Relaxed structures: Sn2Ge2STe3

Biaxial strain was applied to Sn2Ge2STe3 in the (010) plane. Positive strain is tensile. Indices refer to the conventional cell of the ordered crystal (Cm). The atoms and the rest of the lattice relaxed, so that the only stress is the imposed one.

Sn2Ge2STe3 (Cm), -2% biaxial strain in the (010) plane, relaxed in PBE (VASP):
{"group": "Cm", "cell": {"a": 7.541, "b": 4.32, "c": 13.997, "beta": 101.77}, "sites": [["Ge", "2a", 0.0061, 0, 0.0013], ["Ge", "2a", 0.2556, 0.5, 0.2468], ["S", "2a", 0.3391, 0.5, 0.6325], ["Sn", "2a", 0.0039, 0.5, 0.5109], ["Sn", "2a", 0.2416, 0, 0.738], ["Te", "2a", 0.0989, 0, 0.3762], ["Te", "2a", 0.0997, 0.5, 0.8847], ["Te", "2a", 0.3502, 0, 0.1305]]}

Sn2Ge2STe3 (Cm), -1% biaxial strain in the (010) plane, relaxed in PBE (VASP):
{"group": "Cm", "cell": {"a": 7.618, "b": 4.297, "c": 14.14, "beta": 101.77}, "sites": [["Ge", "2a", 0.0084, 0, 0.0015], ["Ge", "2a", 0.2575, 0.5, 0.2469], ["S", "2a", 0.3363, 0.5, 0.6324], ["Sn", "2a", 0.0046, 0.5, 0.5106], ["Sn", "2a", 0.2437, 0, 0.7384], ["Te", "2a", 0.0973, 0, 0.376], ["Te", "2a", 0.0985, 0.5, 0.8848], ["Te", "2a", 0.3488, 0, 0.1304]]}

Sn2Ge2STe3 (Cm), +1% biaxial strain in the (010) plane, relaxed in PBE (VASP):
{"group": "Cm", "cell": {"a": 7.772, "b": 4.255, "c": 14.426, "beta": 101.77}, "sites": [["Ge", "2a", 0.0128, 0, 0.0018], ["Ge", "2a", 0.2615, 0.5, 0.2471], ["S", "2a", 0.3306, 0.5, 0.6321], ["Sn", "2a", 0.006, 0.5, 0.5098], ["Sn", "2a", 0.2475, 0, 0.7391], ["Te", "2a", 0.0943, 0, 0.3757], ["Te", "2a", 0.0961, 0.5, 0.885], ["Te", "2a", 0.3462, 0, 0.1303]]}

Sn2Ge2STe3 (Cm), +2% biaxial strain in the (010) plane, relaxed in PBE (VASP):
{"group": "Cm", "cell": {"a": 7.849, "b": 4.235, "c": 14.568, "beta": 101.77}, "sites": [["Ge", "2a", 0.0152, 0, 0.0022], ["Ge", "2a", 0.2634, 0.5, 0.2473], ["S", "2a", 0.3276, 0.5, 0.6319], ["Sn", "2a", 0.0067, 0.5, 0.5094], ["Sn", "2a", 0.2494, 0, 0.7395], ["Te", "2a", 0.0928, 0, 0.3754], ["Te", "2a", 0.095, 0.5, 0.885], ["Te", "2a", 0.345, 0, 0.1302]]}

Sn2Ge2STe3 (Cm), +2% biaxial strain in the (010) plane, other dimensions held, relaxed in PBE (VASP):
{"group": "Cm", "cell": {"a": 7.849, "b": 4.276, "c": 14.568, "beta": 101.77}, "sites": [["Ge", "2a", 0.0153, 0, 0.0018], ["Ge", "2a", 0.2637, 0.5, 0.247], ["S", "2a", 0.3271, 0.5, 0.6324], ["Sn", "2a", 0.0077, 0.5, 0.5092], ["Sn", "2a", 0.2491, 0, 0.7393], ["Te", "2a", 0.0927, 0, 0.3757], ["Te", "2a", 0.0946, 0.5, 0.8852], ["Te", "2a", 0.3448, 0, 0.1304]]}
